Relaxed structures: InBiS2

Films of InBiS2 were cut with (010) or (100) faces. Each has the bulk's composition, and bare surfaces. Indices refer to the conventional cell of the ordered crystal (P21/m). On the hexagonal axes of the simpler crystal in which In and Bi aren't told apart, (010) is of the type {11-20}. The in-plane lattice was held at the bulk's, and all atoms relaxed.

InBiS2 (P21/m), relaxed in PBEsol:
{"group": "P2_1/m", "cell": {"a": 6.464, "b": 3.732, "c": 8.675, "beta": 104.51}, "sites": [["Bi", "2e", 0.2246, 0.75, 0.0012], ["In", "2e", 0.251, 0.25, 0.5047], ["S", "2e", 0.1373, 0.75, 0.675], ["S", "2e", 0.3547, 0.75, 0.3292]]}

The (010) surface of InBiS2 (P21/m), 11.1 Å film, relaxed in r2SCAN:
24
Lattice="8.7167 -0.0112 0 -1.6269 6.3382 0 0 0 22.2786" pbc="T T F"
S 5.633 0.658 6.195
S 2.388 2.462 6.157
Bi 8.214 1.31 6.672
In 3.124 4.719 6.71
In 3.934 1.601 8.038
Bi 7.367 5.117 8.318
S 1.398 5.559 8.349
S 4.864 4.028 8.395
Bi 8.251 1.428 9.804
S 5.598 0.825 10.051
S 2.314 2.295 10.068
In 3.113 4.725 10.308
In 3.976 1.602 11.971
S 4.775 4.032 12.211
S 1.491 5.502 12.228
Bi -1.162 4.9 12.474
S 5.692 0.768 13.93
S 2.226 2.299 13.883
Bi -0.278 1.21 13.961
In 3.156 4.726 14.241
In 3.965 1.608 15.568
Bi -1.125 5.017 15.606
S 4.701 3.866 16.121
S 1.457 5.669 16.083

The (010) surface of InBiS2 (P21/m), 11.1 Å film, relaxed in PBEsol:
24
Lattice="8.675 -0.0055 0 -1.6151 6.2642 0 0 0 22.2786" pbc="T T F"
S 5.626 0.681 6.234
S 2.328 2.416 6.209
In 3.105 4.679 6.742
Bi 8.227 1.39 6.761
In 3.942 1.584 8.056
S 4.849 3.998 8.417
Bi 7.346 5.076 8.374
S 1.383 5.491 8.39
Bi 8.248 1.467 9.888
S 5.588 0.839 10.059
S 2.302 2.26 10.068
In 3.099 4.683 10.318
In 3.961 1.576 11.961
S 4.758 3.999 12.211
S 1.472 5.42 12.22
Bi -1.188 4.791 12.39
S 5.677 0.768 13.889
Bi -0.286 1.183 13.905
S 2.211 2.261 13.862
In 3.118 4.675 14.222
In 3.955 1.579 15.537
Bi -1.167 4.869 15.517
S 1.434 5.577 16.044
S 4.731 3.843 16.07

The (100) surface of InBiS2 (P21/m), 12.5 Å film, relaxed in r2SCAN:
16
Lattice="3.7619 0 0 0 8.7167 0 0 0 23.8233" pbc="T T F"
S 2.821 5.732 6.432
In 0.94 4.253 7.349
Bi 2.821 8.114 7.626
S 2.821 2.462 7.718
S 0.94 4.887 9.79
In 2.821 3.137 10.272
Bi 0.94 7.575 10.319
S 0.94 1.534 10.978
S 2.821 3.945 12.845
Bi 2.821 6.62 13.504
In 0.94 2.342 13.552
S 2.821 0.592 14.033
S 0.94 3.016 16.105
Bi 0.94 6.081 16.198
In 2.821 1.225 16.474
S 0.94 8.463 17.392

The (100) surface of InBiS2 (P21/m), 12.5 Å film, relaxed in PBEsol:
16
Lattice="3.7287 0 0 0 8.675 0 0 0 23.8233" pbc="T T F"
S 2.797 5.728 6.473
In 0.932 4.244 7.38
S 2.797 2.431 7.73
Bi 2.797 8.098 7.691
S 0.932 4.861 9.815
In 2.797 3.105 10.271
Bi 0.932 7.528 10.375
S 0.932 1.509 10.999
S 2.797 3.944 12.824
Bi 2.797 6.599 13.448
In 0.932 2.348 13.553
S 2.797 0.592 14.008
S 0.932 3.022 16.093
Bi 0.932 6.03 16.132
In 2.797 1.208 16.443
S 0.932 8.4 17.351
